Relaxed structures: MgLa2Y

Films of MgLa2Y with (110) faces were cut to different thicknesses. Each has the bulk's composition, and bare surfaces. The in-plane lattice was held at the bulk's, and all atoms relaxed.

MgLa2Y (P4mm), relaxed in r2SCAN+D3(BJ):
{"group": "P4mm", "cell": {"a": 3.746, "c": 9.084}, "sites": [["La", "1a", 0, 0, 0.9977], ["La", "1b", 0.5, 0.5, 0.7207], ["Mg", "1b", 0.5, 0.5, 0.2376], ["Y", "1a", 0, 0, 0.4481]]}

The (110) surface of MgLa2Y (P4mm), 5.2 Å film, relaxed in r2SCAN:
8
Lattice="9.1909 0 0 0 5.344 0 0 0 15.5908" pbc="T T F"
La 0.05 2.672 6.464
La 2.513 0 6.633
Mg 7.075 0 6.56
Y 5.03 2.672 6.623
Y 5.03 0 8.967
La 2.513 2.672 8.958
Mg 7.075 2.672 9.03
La 0.05 0 9.127

The (110) surface of MgLa2Y (P4mm), 5.2 Å film, relaxed in PBEsol:
8
Lattice="9.142 0 0 0 5.1826 0 0 0 15.5908" pbc="T T F"
La 0.159 2.591 6.438
Y 4.909 2.591 6.602
La 2.46 0 6.661
Mg 7.063 0 6.711
La 2.46 2.591 8.93
Mg 7.063 2.591 8.88
Y 4.909 0 8.989
La 0.159 0 9.153

The (110) surface of MgLa2Y (P4mm), 5.2 Å film, relaxed in r2SCAN+D3(BJ):
8
Lattice="9.0887 0 0 0 5.2967 0 0 0 15.5908" pbc="T T F"
La 0.073 2.648 6.434
La 2.469 0 6.633
Mg 7.004 0 6.59
Y 4.958 2.648 6.601
Y 4.958 0 8.989
La 2.469 2.648 8.957
Mg 7.004 2.648 9.001
La 0.073 0 9.157

The (110) surface of MgLa2Y (P4mm), 7.8 Å film, relaxed in r2SCAN:
12
Lattice="9.1909 0 0 0 5.344 0 0 0 18.1816" pbc="T T F"
Mg 7.007 0 6.505
La 9.14 2.672 6.509
Y 5.075 2.672 6.6
La 2.555 0 6.681
La 0.118 0 9.091
Y 5.044 0 9.091
La 2.609 2.672 9.091
Mg 7.061 2.672 9.091
La 2.555 0 11.501
Y 5.075 2.672 11.581
Mg 7.007 0 11.676
La 9.14 2.672 11.673

The (110) surface of MgLa2Y (P4mm), 7.8 Å film, relaxed in PBEsol:
12
Lattice="9.142 0 0 0 5.1826 0 0 0 18.1816" pbc="T T F"
Mg 6.99 0 6.608
La 0.037 2.591 6.611
La 2.528 0 6.715
Y 4.987 2.591 6.677
La 0.155 0 9.091
Y 4.944 0 9.091
La 2.558 2.591 9.091
Mg 7.028 2.591 9.091
La 2.528 0 11.467
Y 4.987 2.591 11.505
Mg 6.99 0 11.573
La 0.037 2.591 11.571

The (110) surface of MgLa2Y (P4mm), 7.8 Å film, relaxed in r2SCAN+D3(BJ):
12
Lattice="9.0887 0 0 0 5.2967 0 0 0 18.1816" pbc="T T F"
Mg 6.928 0 6.497
La 9.045 2.648 6.499
Y 5.015 2.648 6.582
La 2.523 0 6.686
La 0.113 0 9.091
Y 4.998 0 9.091
La 2.582 2.648 9.091
Mg 6.979 2.648 9.091
La 2.523 0 11.496
Y 5.015 2.648 11.6
Mg 6.928 0 11.684
La 9.045 2.648 11.683

The (110) surface of MgLa2Y (P4mm), 10.4 Å film, relaxed in r2SCAN:
16
Lattice="9.1909 0 0 0 5.344 0 0 0 20.7724" pbc="T T F"
La 9.101 2.672 6.326
Mg 6.972 0 6.446
La 2.59 0 6.597
Y 5.106 2.672 6.591
La 2.529 2.672 8.91
La 0.073 0 9.027
Y 5.061 0 9.074
Mg 7.095 2.672 9.078
Mg 7.095 0 11.695
La 0.073 2.672 11.745
Y 5.061 2.672 11.698
La 2.529 0 11.862
Y 5.106 0 14.181
La 2.59 2.672 14.175
Mg 6.972 2.672 14.327
La 9.101 0 14.447

The (110) surface of MgLa2Y (P4mm), 10.4 Å film, relaxed in PBEsol:
16
Lattice="9.142 0 0 0 5.1826 0 0 0 20.7724" pbc="T T F"
La 0.013 2.591 6.481
Mg 6.975 0 6.62
La 2.535 0 6.738
Y 5.012 2.591 6.66
La 2.526 2.591 9.033
La 0.12 0 9.121
Y 4.958 0 9.122
Mg 7.039 2.591 9.091
La 2.526 0 11.74
Mg 7.039 0 11.681
La 0.12 2.591 11.652
Y 4.958 2.591 11.651
La 2.535 2.591 14.034
Y 5.012 0 14.113
Mg 6.975 2.591 14.152
La 0.013 0 14.292

The (110) surface of MgLa2Y (P4mm), 10.4 Å film, relaxed in r2SCAN+D3(BJ):
16
Lattice="9.0887 0 0 0 5.2967 0 0 0 20.7724" pbc="T T F"
La 9.01 2.648 6.299
Mg 6.899 0 6.467
La 2.551 0 6.623
Y 5.041 2.648 6.58
La 2.494 2.648 8.906
La 0.081 0 9.038
Y 5.001 0 9.088
Mg 7.022 2.648 9.065
Mg 7.022 0 11.707
La 0.081 2.648 11.735
Y 5.001 2.648 11.684
La 2.494 0 11.867
La 2.551 2.648 14.15
Y 5.041 0 14.192
Mg 6.899 2.648 14.306
La 9.01 0 14.473
